Relaxed structures: Zn3SO2

Films of Zn3SO2 with (110) faces were cut to different thicknesses. Each has the bulk's composition, and bare surfaces. Indices refer to the conventional cell of the ordered crystal (Cmc21). The in-plane lattice was held at the bulk's, and all atoms relaxed.

Zn3SO2 (Cmc21), relaxed in PBE (VASP):
{"group": "Cmc2_1", "cell": {"a": 10.436, "b": 5.97, "c": 5.619}, "sites": [["O", "8b", 0.1732, 0.1623, 0.1199], ["S", "4a", 0, 0.32, 0.6225], ["Zn", "4a", 0, 0.2932, 0.0387], ["Zn", "8b", 0.1858, 0.1483, 0.479]]}

The (110) surface of Zn3SO2 (Cmc21), 5.2 Å film, relaxed in PBE (VASP):
12
Lattice="6.0115 0 0 0 5.6194 0 0 0 16.4774" pbc="T T F"
S 4.806 0.693 6.029
Zn 5.213 2.745 6.838
Zn 0.746 5.514 6.859
O 0.898 3.61 6.96
Zn 3.839 5.593 8.138
O 1.95 0.722 8.23
O 3.952 3.531 8.247
Zn 2.063 2.783 8.339
O 5.005 0.8 9.517
Zn 5.157 2.704 9.618
Zn 0.689 5.555 9.64
S 1.096 3.502 10.449

The (110) surface of Zn3SO2 (Cmc21), 10.4 Å film, relaxed in PBE (VASP):
24
Lattice="6.0115 0 0 0 5.6194 0 0 0 21.6596" pbc="T T F"
S 4.808 0.682 6.253
O 0.96 3.543 6.635
Zn 0.797 5.425 6.849
Zn 5.256 2.776 6.971
Zn 2.101 2.725 7.999
O 1.959 0.708 8.167
O 3.931 3.497 8.29
Zn 3.849 5.552 8.269
Zn 0.818 0.258 9.796
O 4.85 0.702 9.903
S 0.895 3.53 9.906
Zn 4.707 2.732 10.03
Zn 4.161 5.542 11.63
S 1.961 0.72 11.753
O 4.017 3.512 11.757
Zn 2.038 3.068 11.864
O 4.937 0.687 13.37
Zn 5.018 2.743 13.391
O 0.897 3.518 13.493
Zn 0.755 5.535 13.661
Zn 3.612 5.586 14.689
Zn 2.058 2.615 14.811
O 1.896 0.734 15.024
S 4.06 3.492 15.406

The (110) surface of Zn3SO2 (Cmc21), 15.5 Å film, relaxed in PBE (VASP):
36
Lattice="6.0115 0 0 0 5.6194 0 0 0 26.8418" pbc="T T F"
S 4.811 0.667 6.239
O 0.959 3.538 6.653
Zn 5.251 2.766 6.938
Zn 0.796 5.42 6.87
Zn 2.089 2.719 8.024
O 1.957 0.698 8.192
O 3.929 3.49 8.255
Zn 3.851 5.544 8.257
Zn 0.822 0.236 9.826
O 4.854 0.689 9.888
Zn 4.716 2.719 9.971
S 0.911 3.511 9.951
Zn 4.16 5.524 11.621
O 4.001 3.506 11.673
S 1.975 0.714 11.796
Zn 2.047 3.055 11.949
Zn 5.046 2.71 13.211
O 4.96 0.691 13.315
O 0.86 3.501 13.527
Zn 0.775 5.519 13.631
Zn 3.774 0.245 14.892
S 3.846 3.524 15.046
O 1.82 0.696 15.169
Zn 1.661 2.714 15.221
S 4.91 0.702 16.891
Zn 1.105 5.529 16.871
Zn 4.999 3.046 17.015
O 0.966 3.498 16.954
O 1.892 0.68 18.587
Zn 1.97 2.735 18.585
O 3.864 3.508 18.649
Zn 3.731 5.529 18.818
Zn 0.57 5.576 19.904
Zn 5.025 2.611 19.972
O 4.862 0.729 20.189
S 1.01 3.476 20.603
